Computed properties of InGa6As7 (R3m)

The starting structure is that of GaAs (F-43m), with 1/7 of the Ga replaced by In in one ordered arrangement.

PBEsol: plane-wave DFT (VASP), gave the structure
PET-MAD-S 1.6+D3(BJ): machine-learned potential, relaxed for itself

Computing times, on virtual CPUs of a shared server
Method | k-points | One run
PBEsol (VASP) | 7×7×7 | 3.4 min on 6 CPUs
PET-MAD-S 1.6+D3(BJ) | n/a | under 1 s on 1 CPU
One run is the wall time to compute the 14-atom cell from scratch, at fixed geometry with those k-points, plus any analysis of its bands, orbitals and charges, which differs between methods.

The crystal is trigonal (R3m). Its primitive cell in extended XYZ format, in Å:
14
Lattice="0.3516 -3.4863 -2.023 -0.3516 3.4863 -2.023 22.9309 3.4864 2.023" pbc="T T T"
Ga 19.613 1.978 0
Ga 16.143 3.976 0
Ga 13.025 2.487 -2.023
Ga 9.907 0.999 0
Ga 6.789 -0.489 -2.023
Ga 3.321 1.509 -2.023
As 20.293 3.22 -2.023
As 17.172 1.732 0
As 13.702 3.73 0
As 10.584 2.241 -2.023
As 7.467 0.753 0
As 4.347 -0.736 -2.023
As 0.893 1.264 -2.023
In 22.905 3.484 -2.023

In has 4 As at 2.56 to 2.63 Å; Ga has 4 As at 2.44 to 2.47 Å.

Property | PBEsol | PET-MAD-S 1.6+D3(BJ)
Formation energy (eV/atom) | −0.282 | −0.417
Volume per atom (Å³) | 23.46 | 23.24
Bulk modulus (GPa) | n/a | 63

It has no band gap in PBEsol.

The measured band gap is 1.295 eV at 0 K (Chen et al., 1993; on samples of about this composition whose sites are disordered), while PBEsol gives 0.00 eV.

At 0 K, PET-MAD-S 1.6+D3(BJ) finds no imaginary vibration in a supercell of 56 atoms.